Relaxed structures: SnSi5

Films of SnSi5 with (010) faces were cut to different thicknesses. Hydrogen caps every broken bond. Indices refer to the conventional cell of the ordered crystal (Imm2). On the cubic axes of the simpler crystal in which Si and Sn aren't told apart, (010) is of the type {110}. The in-plane lattice was held at the bulk's, and all atoms relaxed.

The (010) surface of SnSi5 (Imm2), 5.9 Å film, hydrogen-capped, relaxed in PBEsol (VASP):
10
Lattice="3.9652 0 0 0 5.6201 0 0 0 19.5036" pbc="T T F"
H 0 3.602 6.435
H 1.983 0.432 6.645
Si 0 2.734 7.667
Si 1.983 1.446 7.763
Si 1.983 0.215 9.752
Sn 0 4.248 9.752
Si 1.983 1.446 11.74
Si 0 2.734 11.836
H 1.983 0.432 12.859
H 0 3.602 13.068

The (010) surface of SnSi5 (Imm2), 11.9 Å film, hydrogen-capped, relaxed in PBEsol (VASP):
16
Lattice="3.9652 0 0 0 5.6201 0 0 0 25.4474" pbc="T T F"
H 0 3.582 6.424
H 1.983 0.414 6.654
Si 0 2.72 7.661
Si 1.983 1.434 7.769
Sn 0 4.235 9.749
Si 1.983 0.209 9.766
Si 1.983 1.43 11.768
Si 0 2.744 11.863
Si 1.983 5.554 13.584
Si 0 4.24 13.679
Sn 1.983 1.425 15.698
Si 0 3.019 15.681
Si 0 4.244 17.679
Si 1.983 5.53 17.786
H 0 3.224 18.793
H 1.983 0.772 19.023

The (010) surface of SnSi5 (Imm2), 17.8 Å film, hydrogen-capped, relaxed in PBEsol (VASP):
22
Lattice="3.9652 0 0 0 5.6201 0 0 0 31.3911" pbc="T T F"
H 0 3.578 6.429
H 1.983 0.41 6.652
Si 0 2.714 7.664
Si 1.983 1.427 7.768
Si 1.983 0.202 9.765
Sn 0 4.228 9.753
Si 1.983 1.423 11.766
Si 0 2.735 11.868
Si 1.983 5.544 13.58
Si 0 4.232 13.685
Sn 1.983 1.417 15.696
Si 0 3.017 15.696
Si 0 4.232 17.706
Si 1.983 5.544 17.812
Si 0 2.735 19.523
Si 1.983 1.423 19.625
Si 1.983 0.202 21.626
Sn 0 4.228 21.638
Si 1.983 1.427 23.623
Si 0 2.714 23.727
H 1.983 0.41 24.74
H 0 3.578 24.962
